Crystal record: As3Ga3N4Sb2 (P3m1)

This crystal was modelled from In3Ga3N4P2 (P3m1; itself made from GaN by substitution) by replacing P by Sb, then replacing In by As.

We optimised the atoms and lattice with plane-wave rVV10 in our DFT code, keeping the symmetry.

Computing times, on virtual CPUs of a shared Intel Xeon (Granite Rapids) server
Method | k-points | One run
rVV10 (our DFT code) | 11×11×1 | 68 s on 1 CPU
r2SCAN+rVV10 (VASP) | 11×11×1 | not given
One run is the wall time to compute the 12-atom cell from scratch, at fixed geometry with those k-points, plus any analysis of its bands, orbitals and charges, which differs between methods.

An atom moved by 1.0 Å as the cell relaxed, so its bonds may not be those that it was built with. A machine-learned potential finds that this structure, once disturbed, distorts and gains at least 87 meV per atom. The density of states is a broadened average over interpolated bands, and can be 20% or more from the value at the Fermi level itself. The geometry comes from the rVV10 functional, which tends to make lattice constants too large, by up to about 3%.

data_As3Ga3N4Sb2
_symmetry_space_group_name_H-M 'P3m1'
_symmetry_Int_Tables_number 156
_cell_length_a 3.215
_cell_length_b 3.215
_cell_length_c 24.419
_cell_angle_alpha 90
_cell_angle_beta 90
_cell_angle_gamma 120
loop_
_atom_site_label
_atom_site_fract_x
_atom_site_fract_y
_atom_site_fract_z
N1 0.6667 0.3333 0.355
N2 0.6667 0.3333 0.5729
N3 0.3333 0.6667 0.4637
N4 0.3333 0.6667 0.7581
Sb1 0.3333 0.6667 0.1424
Sb2 0.6667 0.3333 0.9073
Ga1 0.3333 0.6667 0.3823
Ga2 0.6667 0.3333 0.4911
Ga3 0.6667 0.3333 0.7629
As1 0.6667 0.3333 0.2727
As2 0.3333 0.6667 0.6134
As3 0.3333 0.6667 0.0282

Property | rVV10
Formation energy (eV/atom) | 0.085
Volume per atom (Å³) | 18.22
Density of states within 0.4 eV of E_F (states/eV per atom) | 0.35

It has no band gap in rVV10, and the states at the Fermi level are mainly Sb p and As p.

In rVV10 it is unstable against its elements.